Relaxed structures from a DFT study of Ti on Hf's site in HfO2 (P21/c); neutral

They can include metastable forms, forms that only their symmetry keeps from distorting, and reference structures, such as a clean host or a free molecule. Many lattices were held, and may come from another functional.

A supercell with the defect (23 Hf, 48 O and 1 Ti atoms), relaxed in r2SCAN:
72
Lattice="5.95 -5.1583 -5.2013 5.95 5.1583 -5.2013 9.3195 0 5.1823" pbc="T T T"
Ti 12.859 0.251 -8.876
O 11.263 1.291 -7.946
O 11.719 -1.334 -7.684
O 13.507 0.844 -7.053
O 8.441 0.872 -6.992
Hf 10.163 -0.224 -6.734
Hf 15.228 -0.211 -6.738
Hf 7.255 -2.803 -6.286
Hf 7.272 2.373 -6.277
O 8.973 -1.729 -5.989
O 14.074 -1.717 -6.023
O 8.99 3.441 -6.01
O 15.875 1.247 -5.331
O 10.786 1.259 -5.328
O 11.281 -1.252 -5.088
O 6.201 -1.245 -5.089
O 16.378 -1.248 -5.103
O 6.225 3.972 -5.043
O 7.972 -3.502 -4.367
O 8.008 1.719 -4.389
O 13.105 1.697 -4.43
Hf 9.723 -2.367 -4.12
Hf 14.812 -2.362 -4.133
Hf 9.712 2.802 -4.13
Hf 14.808 2.796 -4.132
Hf 6.836 0.216 -3.685
Hf 11.926 0.219 -3.693
Hf 17.014 0.217 -3.693
O 8.544 -0.879 -3.41
O 13.642 -0.861 -3.418
O 18.716 -0.873 -3.411
O 8.487 4.324 -3.437
O 10.355 -3.833 -2.724
O 5.276 1.324 -2.715
O 10.362 1.33 -2.727
O 15.451 1.33 -2.728
O 5.766 -1.341 -2.495
O 10.856 -1.333 -2.5
O 15.943 -1.331 -2.501
O 10.821 3.833 -2.508
O 12.664 -4.3 -1.804
O 2.49 0.865 -1.791
O 7.576 0.857 -1.796
O 12.669 0.872 -1.811
Hf 4.204 -0.215 -1.526
Hf 9.292 -0.217 -1.527
Hf 14.38 -0.211 -1.53
Hf 6.405 -2.805 -1.107
Hf 11.5 -2.798 -1.091
Hf 6.405 2.367 -1.095
Hf 11.507 2.372 -1.084
O 8.125 -1.73 -0.826
O 13.214 -1.717 -0.823
O 13.23 3.452 -0.813
O 15.022 -3.889 -0.134
O 4.837 1.252 -0.116
O 9.941 1.253 -0.127
O 15.028 1.267 -0.129
O 5.342 -1.251 0.104
O 10.424 -1.251 0.103
O 12.235 -3.445 0.792
O 7.147 1.718 0.799
O 12.251 1.723 0.791
Hf 13.969 -2.388 1.062
Hf 13.983 2.828 1.077
Hf 5.984 0.215 1.509
Hf 11.086 0.22 1.501
O 7.689 -0.871 1.786
O 12.788 -0.87 1.773
O 9.506 1.329 2.47
O 9.997 -1.325 2.709
Hf 8.448 -0.204 3.686

A supercell with the defect (47 Hf, 96 O and 1 Ti atoms), relaxed in r2SCAN:
144
Lattice="-4.2297 10.3166 -5.1886 -4.2297 -10.3166 -5.1886 -6.8102 0 10.3962" pbc="T T T"
Ti -7.502 0.249 -8.853
O -9.09 1.297 -7.924
O -8.633 -1.332 -7.668
O -6.837 -4.306 -6.967
O -6.854 0.839 -7.023
Hf -10.183 -0.217 -6.718
Hf -8.003 -2.789 -6.27
Hf -8.002 2.356 -6.285
O -6.278 -1.725 -6.002
O -6.279 3.423 -6.009
O -4.476 -9.052 -5.3
O -4.479 -3.911 -5.297
O -4.483 1.245 -5.306
O -9.564 1.255 -5.308
O -4.471 6.421 -5.295
O -9.067 -1.248 -5.073
O -7.265 -3.432 -4.37
O -7.254 1.702 -4.4
O -7.251 6.888 -4.366
Hf -5.531 -7.545 -4.109
Hf -10.635 -2.363 -4.104
Hf -5.546 -2.366 -4.104
Hf -5.548 2.79 -4.111
Hf -5.514 7.984 -4.092
Hf -8.423 -4.945 -3.666
Hf -3.346 -4.945 -3.672
Hf -8.429 0.214 -3.671
Hf -3.337 0.209 -3.669
Hf -8.424 5.381 -3.669
Hf -3.345 5.374 -3.67
O -6.707 -6.019 -3.403
O -11.804 -0.857 -3.394
O -6.71 -0.858 -3.398
O -6.715 4.293 -3.402
O -9.997 -3.829 -2.692
O -4.902 -3.83 -2.698
O -9.994 1.329 -2.702
O -4.905 1.328 -2.703
O -4.906 6.486 -2.699
O -4.416 -6.498 -2.483
O -9.501 -1.329 -2.476
O -4.407 -1.331 -2.476
O -9.506 3.829 -2.471
O -4.41 3.828 -2.483
O -7.695 -4.3 -1.774
O -2.605 -4.306 -1.779
O -12.784 0.861 -1.77
O -7.692 0.863 -1.781
O -2.606 0.851 -1.776
O -7.695 6.013 -1.774
Hf -5.976 -5.372 -1.512
Hf -11.067 -0.213 -1.507
Hf -5.975 -0.216 -1.508
Hf -5.974 4.944 -1.51
Hf -8.864 -2.793 -1.068
Hf -3.755 -2.791 -1.062
Hf -8.861 2.365 -1.071
Hf -3.769 2.363 -1.075
Hf -8.858 7.523 -1.069
O -7.146 -6.873 -0.799
O -12.227 -1.724 -0.798
O -7.146 -1.719 -0.8
O -2.025 -1.724 -0.803
O -7.147 3.439 -0.799
O -2.046 3.428 -0.814
O -7.139 8.598 -0.806
O -10.438 -3.898 -0.091
O -5.33 -3.905 -0.102
O -10.433 1.252 -0.098
O -5.339 1.251 -0.103
O -10.427 6.405 -0.097
O -5.336 6.409 -0.103
O -9.936 -6.402 0.121
O -4.838 -6.408 0.114
O -9.934 -1.246 0.124
O -4.841 -1.249 0.118
O -9.944 3.903 0.13
O -4.842 3.909 0.115
O -8.124 -8.596 0.818
O -13.22 -3.426 0.839
O -8.126 -3.441 0.823
O -8.129 1.722 0.823
O -3.035 1.723 0.815
O -8.126 6.883 0.823
O -13.249 1.66 0.857
Hf -6.405 -7.519 1.084
Hf -11.512 -2.356 1.091
Hf -6.406 -2.366 1.089
Hf -11.5 2.791 1.103
Hf -6.407 2.797 1.089
Hf -9.296 -4.942 1.532
Hf -9.293 0.216 1.525
Hf -4.201 0.218 1.525
Hf -9.295 5.378 1.53
O -7.582 -6.024 1.806
O -7.581 -0.862 1.798
O -2.491 -0.859 1.789
O -12.731 -0.826 1.778
O -12.673 4.285 1.807
O -7.577 4.305 1.797
O -10.859 -3.825 2.5
O -5.77 -3.832 2.496
O -10.866 1.327 2.496
O -5.771 1.328 2.496
O -10.863 6.487 2.501
O -10.366 -6.494 2.721
O -10.404 -1.325 2.709
O -5.277 -1.329 2.717
O -10.367 3.825 2.718
O -5.275 3.829 2.713
O -10.362 8.989 2.732
O -8.563 -4.307 3.426
O -8.565 0.851 3.421
O -3.452 0.868 3.404
O -8.564 6.02 3.426
Hf -11.931 -5.376 3.693
Hf -6.846 -5.381 3.692
Hf -11.945 -0.212 3.685
Hf -6.841 -0.217 3.687
Hf -11.927 4.946 3.696
Hf -6.84 4.948 3.686
Hf -9.741 -7.964 4.125
Hf -9.731 -2.793 4.127
Hf -9.725 2.362 4.126
Hf -4.629 2.362 4.117
Hf -9.723 7.535 4.135
O -8.02 -6.895 4.417
O -8.012 -1.724 4.391
O -8.007 3.434 4.388
O -6.198 1.251 5.091
O -10.786 -6.41 5.32
O -10.791 -1.252 5.318
O -5.708 -1.251 5.315
O -10.797 3.912 5.316
O -10.762 9.129 5.362
O -8.989 -3.439 6.017
O -8.993 1.727 6.019
Hf -7.273 -2.363 6.287
Hf -7.27 2.796 6.28
Hf -5.061 0.216 6.717
O -8.428 -0.854 6.994
O -8.431 4.308 6.984
O -6.628 1.329 7.687
Hf -7.684 -0.204 8.902

A supercell with the defect (23 Hf, 48 O and 1 Ti atoms), relaxed in HSE06:
72
Lattice="5.9533 -5.1465 -5.1997 5.9533 5.1465 -5.1997 9.3196 0 5.1751" pbc="T T T"
Ti 12.88 0.258 -8.87
O 11.282 1.283 -7.949
O 11.71 -1.336 -7.675
O 13.522 0.854 -7.072
O 8.453 0.883 -7.003
Hf 10.165 -0.225 -6.734
Hf 15.233 -0.211 -6.739
Hf 7.257 -2.796 -6.285
Hf 7.277 2.369 -6.273
O 8.968 -1.715 -5.973
O 14.069 -1.699 -6.01
O 8.986 3.445 -5.996
O 15.887 1.246 -5.335
O 10.797 1.258 -5.331
O 11.275 -1.251 -5.084
O 6.196 -1.243 -5.086
O 16.375 -1.247 -5.104
O 6.222 3.965 -5.036
O 7.979 -3.512 -4.377
O 8.02 1.702 -4.401
O 13.119 1.678 -4.448
Hf 9.726 -2.361 -4.121
Hf 14.814 -2.357 -4.138
Hf 9.713 2.796 -4.133
Hf 14.81 2.79 -4.135
Hf 6.84 0.215 -3.684
Hf 11.932 0.219 -3.693
Hf 17.021 0.217 -3.695
O 8.538 -0.892 -3.397
O 13.637 -0.873 -3.407
O 18.711 -0.884 -3.401
O 8.478 4.306 -3.426
O 10.365 -3.826 -2.727
O 5.285 1.316 -2.717
O 10.373 1.325 -2.731
O 15.462 1.326 -2.733
O 5.76 -1.338 -2.495
O 10.85 -1.329 -2.5
O 15.939 -1.327 -2.503
O 10.813 3.825 -2.509
O 12.675 -4.277 -1.821
O 2.499 0.875 -1.803
O 7.587 0.868 -1.811
O 12.681 0.885 -1.829
Hf 4.203 -0.215 -1.529
Hf 9.292 -0.216 -1.531
Hf 14.381 -0.21 -1.536
Hf 6.406 -2.799 -1.108
Hf 11.505 -2.791 -1.092
Hf 6.407 2.36 -1.095
Hf 11.512 2.366 -1.084
O 8.117 -1.713 -0.815
O 13.207 -1.698 -0.813
O 13.224 3.458 -0.802
O 15.03 -3.873 -0.147
O 4.844 1.251 -0.119
O 9.95 1.252 -0.133
O 15.039 1.268 -0.136
O 5.335 -1.251 0.103
O 10.417 -1.249 0.101
O 12.246 -3.451 0.774
O 7.156 1.701 0.783
O 12.262 1.707 0.774
Hf 13.971 -2.384 1.053
Hf 13.985 2.823 1.071
Hf 5.986 0.215 1.508
Hf 11.089 0.219 1.498
O 7.679 -0.883 1.797
O 12.781 -0.882 1.781
O 9.515 1.324 2.461
O 9.99 -1.32 2.706
Hf 8.447 -0.203 3.681

A supercell with the defect (23 Hf, 48 O and 1 Ti atoms), relaxed in PBEsol:
72
Lattice="5.9388 -5.1564 -5.1834 5.9388 5.1564 -5.1834 9.2859 0 5.1461" pbc="T T T"
Ti 12.828 0.261 -8.853
O 11.232 1.294 -7.91
O 11.7 -1.334 -7.672
O 13.466 0.827 -7.024
O 8.416 0.854 -6.953
Hf 10.147 -0.228 -6.716
Hf 15.194 -0.216 -6.726
Hf 7.237 -2.807 -6.261
Hf 7.25 2.366 -6.254
O 8.962 -1.744 -5.987
O 14.047 -1.734 -6.027
O 8.977 3.423 -6.009
O 15.828 1.244 -5.315
O 10.753 1.256 -5.305
O 6.195 -1.246 -5.079
O 11.26 -1.248 -5.087
O 16.339 -1.245 -5.108
O 6.219 3.967 -5.037
O 7.98 1.736 -4.361
O 13.065 1.714 -4.409
O 7.95 -3.483 -4.339
Hf 9.706 -2.359 -4.113
Hf 14.778 -2.356 -4.132
Hf 9.691 2.808 -4.123
Hf 14.776 2.801 -4.131
Hf 6.813 0.221 -3.674
Hf 11.889 0.225 -3.689
Hf 16.961 0.222 -3.695
O 8.531 -0.86 -3.419
O 18.672 -0.855 -3.435
O 13.615 -0.842 -3.435
O 8.469 4.34 -3.448
O 10.322 -3.829 -2.714
O 5.256 1.327 -2.699
O 10.328 1.333 -2.715
O 15.401 1.333 -2.722
O 5.757 -1.342 -2.498
O 10.833 -1.334 -2.51
O 15.905 -1.334 -2.516
O 10.796 3.831 -2.518
O 12.622 -4.318 -1.793
O 2.477 0.847 -1.77
O 7.546 0.839 -1.78
O 12.623 0.851 -1.8
Hf 4.199 -0.22 -1.524
Hf 9.272 -0.222 -1.531
Hf 14.344 -0.218 -1.541
Hf 6.381 -2.809 -1.108
Hf 11.462 -2.803 -1.099
Hf 6.381 2.362 -1.097
Hf 11.467 2.366 -1.092
O 13.187 -1.74 -0.852
O 8.111 -1.747 -0.848
O 13.2 3.43 -0.843
O 14.982 -3.901 -0.131
O 4.817 1.249 -0.112
O 9.904 1.25 -0.127
O 14.977 1.26 -0.136
O 5.33 -1.248 0.088
O 10.4 -1.247 0.08
O 12.189 -3.426 0.79
O 7.115 1.737 0.804
O 12.205 1.741 0.789
Hf 13.93 -2.382 1.041
Hf 13.945 2.831 1.053
Hf 5.959 0.221 1.496
Hf 11.045 0.226 1.482
O 12.757 -0.851 1.733
O 7.673 -0.852 1.752
O 9.467 1.331 2.459
O 9.971 -1.327 2.673
Hf 8.425 -0.211 3.658
